Relaxed structures: HfO2

Biaxial strain was applied to HfO2 in the (001) plane. Positive strain is tensile. The atoms and the rest of the lattice relaxed, so that the only stress is the imposed one.

HfO2 (P21/c), -0.75% biaxial strain in the (001) plane, relaxed in PBEsol (VASP):
{"group": "P2_1/c", "cell": {"a": 5.04, "b": 5.118, "c": 5.279, "beta": 99.4}, "sites": [["Hf", "4e", 0.2779, 0.0426, 0.2079], ["O", "4e", 0.0709, 0.165, 0.8437], ["O", "4e", 0.4454, 0.7417, 0.9801]]}

HfO2 (P21/c), -1.5% biaxial strain in the (001) plane, relaxed in PBEsol (VASP):
{"group": "P2_1/c", "cell": {"a": 5.001, "b": 5.079, "c": 5.316, "beta": 99.18}, "sites": [["Hf", "4e", 0.2784, 0.0426, 0.2082], ["O", "4e", 0.07, 0.1685, 0.8476], ["O", "4e", 0.4438, 0.7418, 0.9791]]}

HfO2 (P21/c), -2.25% biaxial strain in the (001) plane, relaxed in PBEsol (VASP):
{"group": "P2_1/c", "cell": {"a": 4.963, "b": 5.041, "c": 5.355, "beta": 98.97}, "sites": [["Hf", "4e", 0.2788, 0.0425, 0.2084], ["O", "4e", 0.0683, 0.1734, 0.8525], ["O", "4e", 0.4423, 0.742, 0.9778]]}

HfO2 (P21/c), -2.25% biaxial strain in the (001) plane, other dimensions held, relaxed in PBEsol (VASP):
{"group": "P2_1/c", "cell": {"a": 4.963, "b": 5.041, "c": 5.242, "beta": 99.43}, "sites": [["Hf", "4e", 0.2797, 0.0425, 0.2076], ["O", "4e", 0.0781, 0.1521, 0.8335], ["O", "4e", 0.4407, 0.7401, 0.9831]]}
